Relaxed structures: Ga4TeSe2S

One point defect at a time was put into Ga4TeSe2S: Ga-on-S antisite; Se-on-S antisite; Ga-on-Te antisite. The perfect cell has 32 atoms. Its lattice was held, and the atoms relaxed.

Ga4TeSe2S (P3m1), relaxed in PBE+D3(BJ) (VASP):
{"group": "P3m1", "cell": {"a": 3.809, "c": 15.958}, "sites": [["Ga", "1a", 0, 0, 0.6677], ["Ga", "1a", 0, 0, 0.8207], ["Ga", "1c", "2/3", "1/3", 0.1858], ["Ga", "1c", "2/3", "1/3", 0.3384], ["S", "1a", 0, 0, 0.4002], ["Se", "1c", "2/3", "1/3", 0.5954], ["Se", "1c", "2/3", "1/3", 0.8938], ["Te", "1a", 0, 0, 0.0981]]}

A neutral Ga-on-S antisite in Ga4TeSe2S (P3m1), 32-atom cell, spin-polarized, relaxed in PBE+D3(BJ) (VASP):
{"group": "P3m1", "cell": {"a": 7.618, "c": 15.958}, "sites": [["Ga", "1b", "1/3", "2/3", 0.3948], ["Ga", "1b", "1/3", "2/3", 0.6672], ["Ga", "1b", "1/3", "2/3", 0.82], ["Ga", "1c", "2/3", "1/3", 0.1872], ["Ga", "1c", "2/3", "1/3", 0.3407], ["Ga", "3d", 0.1592, 0.3183, 0.3447], ["Ga", "3d", 0.1626, 0.3252, 0.1901], ["Ga", "3d", 0.3322, 0.1661, 0.8174], ["Ga", "3d", 0.3332, 0.1666, 0.6638], ["S", "3d", 0.3348, 0.1674, 0.4049], ["Se", "1c", "2/3", "1/3", 0.5922], ["Se", "1c", "2/3", "1/3", 0.8898], ["Se", "3d", 0.166, 0.332, 0.8915], ["Se", "3d", 0.1686, 0.3371, 0.5916], ["Te", "1b", "1/3", "2/3", 0.1048], ["Te", "3d", 0.3346, 0.1673, 0.0971]]}

A neutral Se-on-S antisite in Ga4TeSe2S (P3m1), 32-atom cell, relaxed in PBE+D3(BJ) (VASP):
{"group": "P3m1", "cell": {"a": 7.618, "c": 15.958}, "sites": [["Ga", "1a", 0, 0, 0.6686], ["Ga", "1a", 0, 0, 0.8215], ["Ga", "1b", "1/3", "2/3", 0.1842], ["Ga", "1b", "1/3", "2/3", 0.337], ["Ga", "3d", 0.0001, 0.5, 0.8215], ["Ga", "3d", 0.0003, 0.5002, 0.6687], ["Ga", "3d", 0.336, 0.168, 0.1844], ["Ga", "3d", 0.34, 0.17, 0.3367], ["S", "3d", 0.5002, 0.0003, 0.3994], ["Se", "1a", 0, 0, 0.407], ["Se", "1b", "1/3", "2/3", 0.5959], ["Se", "1b", "1/3", "2/3", 0.8944], ["Se", "3d", 0.3333, 0.1666, 0.8945], ["Se", "3d", 0.3338, 0.1669, 0.5964], ["Te", "1a", 0, 0, 0.0987], ["Te", "3d", 0.0006, 0.5003, 0.0961]]}

A neutral Ga-on-Te antisite in Ga4TeSe2S (P3m1), 32-atom cell, spin-polarized, relaxed in PBE+D3(BJ) (VASP):
{"group": "P3m1", "cell": {"a": 7.618, "c": 15.958}, "sites": [["Ga", "1b", "1/3", "2/3", 0.0494], ["Ga", "1b", "1/3", "2/3", 0.6646], ["Ga", "1b", "1/3", "2/3", 0.8171], ["Ga", "1c", "2/3", "1/3", 0.1882], ["Ga", "1c", "2/3", "1/3", 0.3413], ["Ga", "3d", 0.1689, 0.3378, 0.3438], ["Ga", "3d", 0.1871, 0.3742, 0.1899], ["Ga", "3d", 0.3344, 0.1672, 0.6662], ["Ga", "3d", 0.3367, 0.1683, 0.8192], ["S", "1b", "1/3", "2/3", 0.4107], ["S", "3d", 0.335, 0.1675, 0.4041], ["Se", "1c", "2/3", "1/3", 0.5937], ["Se", "1c", "2/3", "1/3", 0.8945], ["Se", "3d", 0.166, 0.332, 0.5943], ["Se", "3d", 0.1666, 0.3331, 0.8909], ["Te", "3d", 0.327, 0.1635, 0.1051]]}
